Relaxed structures: TiMoB4

One point defect at a time was put into TiMoB4: B vacancy; Mo vacancy. The perfect cell has 24 atoms. Its lattice was held, and the atoms relaxed.

TiMoB4 (P6/mmm), relaxed in r2SCAN (our DFT code):
{"group": "P6/mmm", "cell": {"a": 3.044, "c": 6.416}, "sites": [["B", "4h", "1/3", "2/3", 0.2445], ["Mo", "1b", 0, 0, 0.5], ["Ti", "1a", 0, 0, 0]]}

TiMoB4 (P6/mmm), relaxed in PBEsol (our DFT code):
{"group": "P6/mmm", "cell": {"a": 3.039, "c": 6.347}, "sites": [["B", "4h", "1/3", "2/3", 0.2442], ["Mo", "1b", 0, 0, 0.5], ["Ti", "1a", 0, 0, 0]]}

TiMoB4 (P6/mmm), relaxed in r2SCAN+SOC (our DFT code):
{"group": "P6/mmm", "cell": {"a": 3.044, "c": 6.417}, "sites": [["B", "4h", "1/3", "2/3", 0.2445], ["Mo", "1b", 0, 0, 0.5], ["Ti", "1a", 0, 0, 0]]}

TiMoB4 (P6/mmm), relaxed in r2SCAN-L (VASP):
{"group": "P6/mmm", "cell": {"a": 3.043, "c": 6.457}, "sites": [["B", "4h", "1/3", "2/3", 0.2439], ["Mo", "1b", 0, 0, 0.5], ["Ti", "1a", 0, 0, 0]]}

A neutral B vacancy in TiMoB4 (P6/mmm), 24-atom cell, relaxed in r2SCAN (our DFT code):
{"group": "P3m1", "cell": {"a": 6.088, "c": 6.416}, "sites": [["B", "1a", 0, 0, 0.7579], ["B", "1c", "2/3", "1/3", 0.2487], ["B", "1c", "2/3", "1/3", 0.749], ["B", "3d", 0.0006, 0.5003, 0.7554], ["B", "3d", 0.1651, 0.3303, 0.2505], ["B", "3d", 0.1671, 0.3342, 0.7544], ["B", "3d", 0.5001, 0.0002, 0.2477], ["Mo", "1b", "1/3", "2/3", 0.4968], ["Mo", "3d", 0.3213, 0.1606, 0.4931], ["Ti", "1b", "1/3", "2/3", 0.0029], ["Ti", "3d", 0.3349, 0.1674, 0.9991]]}

A neutral B vacancy in TiMoB4 (P6/mmm), 24-atom cell, relaxed in PBEsol (our DFT code):
{"group": "P3m1", "cell": {"a": 6.077, "c": 6.347}, "sites": [["B", "1a", 0, 0, 0.7581], ["B", "1c", "2/3", "1/3", 0.2482], ["B", "1c", "2/3", "1/3", 0.7496], ["B", "3d", 0.0005, 0.5002, 0.7555], ["B", "3d", 0.1646, 0.3291, 0.2501], ["B", "3d", 0.1669, 0.3339, 0.7547], ["B", "3d", 0.5, 0.0001, 0.247], ["Mo", "1b", "1/3", "2/3", 0.4971], ["Mo", "3d", 0.3229, 0.1615, 0.4944], ["Ti", "1b", "1/3", "2/3", 0.002], ["Ti", "3d", 0.3352, 0.1676, 0.9987]]}

A neutral B vacancy in TiMoB4 (P6/mmm), 24-atom cell, relaxed in r2SCAN+SOC (our DFT code):
{"group": "P3m1", "cell": {"a": 6.088, "c": 6.417}, "sites": [["B", "1a", 0, 0, 0.7579], ["B", "1c", "2/3", "1/3", 0.2487], ["B", "1c", "2/3", "1/3", 0.749], ["B", "3d", 0.0006, 0.5003, 0.7554], ["B", "3d", 0.1651, 0.3303, 0.2505], ["B", "3d", 0.1671, 0.3342, 0.7544], ["B", "3d", 0.5001, 0.0003, 0.2477], ["Mo", "1b", "1/3", "2/3", 0.4968], ["Mo", "3d", 0.3212, 0.1606, 0.4931], ["Ti", "1b", "1/3", "2/3", 0.0029], ["Ti", "3d", 0.3349, 0.1674, 0.9991]]}

A neutral B vacancy in TiMoB4 (P6/mmm), 24-atom cell, relaxed in r2SCAN-L (VASP):
{"group": "P3m1", "cell": {"a": 6.085, "c": 6.457}, "sites": [["B", "1a", 0, 0, 0.7584], ["B", "1c", "2/3", "1/3", 0.2485], ["B", "1c", "2/3", "1/3", 0.7494], ["B", "3d", 0.0006, 0.5003, 0.756], ["B", "3d", 0.1655, 0.3309, 0.2495], ["B", "3d", 0.1672, 0.3343, 0.755], ["B", "3d", 0.5002, 0.0003, 0.2472], ["Mo", "1b", "1/3", "2/3", 0.4968], ["Mo", "3d", 0.3201, 0.16, 0.4923], ["Ti", "1b", "1/3", "2/3", 0.0033], ["Ti", "3d", 0.3343, 0.1672, 0.9999]]}

A neutral Mo vacancy in TiMoB4 (P6/mmm), 24-atom cell, relaxed in r2SCAN (our DFT code):
{"group": "P6/mmm", "cell": {"a": 6.088, "c": 6.416}, "sites": [["B", "4h", "1/3", "2/3", 0.2453], ["B", "12o", 0.1647, 0.3294, 0.2533], ["Mo", "3g", 0, 0.5, 0.5], ["Ti", "1a", 0, 0, 0], ["Ti", "3f", 0, 0.5, 0]]}

A neutral Mo vacancy in TiMoB4 (P6/mmm), 24-atom cell, relaxed in PBEsol (our DFT code):
{"group": "P6/mmm", "cell": {"a": 6.077, "c": 6.347}, "sites": [["B", "4h", "1/3", "2/3", 0.2452], ["B", "12o", 0.1647, 0.3295, 0.253], ["Mo", "3g", 0, 0.5, 0.5], ["Ti", "1a", 0, 0, 0], ["Ti", "3f", 0, 0.5, 0]]}

A neutral Mo vacancy in TiMoB4 (P6/mmm), 24-atom cell, relaxed in r2SCAN+SOC (our DFT code):
{"group": "P6/mmm", "cell": {"a": 6.088, "c": 6.417}, "sites": [["B", "4h", "1/3", "2/3", 0.2453], ["B", "12o", 0.1647, 0.3294, 0.2533], ["Mo", "3g", 0, 0.5, 0.5], ["Ti", "1a", 0, 0, 0], ["Ti", "3f", 0, 0.5, 0]]}

A neutral Mo vacancy in TiMoB4 (P6/mmm), 24-atom cell, relaxed in r2SCAN-L (VASP):
{"group": "P6/mmm", "cell": {"a": 6.085, "c": 6.457}, "sites": [["B", "4h", "1/3", "2/3", 0.2447], ["B", "12o", 0.1647, 0.3294, 0.2527], ["Mo", "3g", 0, 0.5, 0.5], ["Ti", "1a", 0, 0, 0], ["Ti", "3f", 0, 0.5, 0]]}
